Relaxed structures: MoCrC2

Films of MoCrC2 with (10-10) faces were cut to different thicknesses. Each has the bulk's composition, and bare surfaces. The in-plane lattice was held at the bulk's, and all atoms relaxed.

The (10-10) surface of MoCrC2 (P-3m1), 4.9 Å film, relaxed in PBEsol (GPAW) (doubtful):
8
Lattice="2.8049 0 0 0 5.4304 0 0 0 17.0491" pbc="T T F"
C 0 4.218 6.755
Mo 1.402 2.807 7.325
Cr 1.402 5.384 7.431
C 0 1.31 8.061
C 1.402 4.12 8.989
Cr 0 0.047 9.618
Mo 0 2.623 9.724
C 1.402 1.213 10.294

The (10-10) surface of MoCrC2 (P-3m1), 7.3 Å film, relaxed in PBEsol (GPAW) (doubtful):
12
Lattice="2.8049 0 0 0 5.4304 0 0 0 19.4785" pbc="T T F"
C 0 4.22 6.772
Mo 1.402 2.8 7.31
Cr 1.402 5.396 7.414
C 0 1.309 8.077
C 1.402 4.161 8.93
Cr 0 0 9.739
Mo 0 2.715 9.739
C 1.402 1.269 10.548
C 0 4.122 11.401
Cr 1.402 0.034 12.064
Mo 1.402 2.63 12.168
C 0 1.21 12.706

The (10-10) surface of MoCrC2 (P-3m1), 9.7 Å film, relaxed in PBEsol (GPAW) (doubtful):
16
Lattice="2.8049 0 0 0 5.4304 0 0 0 21.908" pbc="T T F"
C 0 4.219 6.782
Mo 1.402 2.801 7.318
Cr 1.402 5.396 7.421
C 0 1.309 8.064
C 1.402 4.159 8.938
Cr 0 0.014 9.748
Mo 0 2.7 9.736
C 1.402 1.259 10.568
C 0 4.171 11.34
Mo 1.402 2.731 12.172
Cr 1.402 5.417 12.16
C 0 1.272 12.97
C 1.402 4.122 13.844
Cr 0 0.035 14.487
Mo 0 2.629 14.59
C 1.402 1.212 15.126
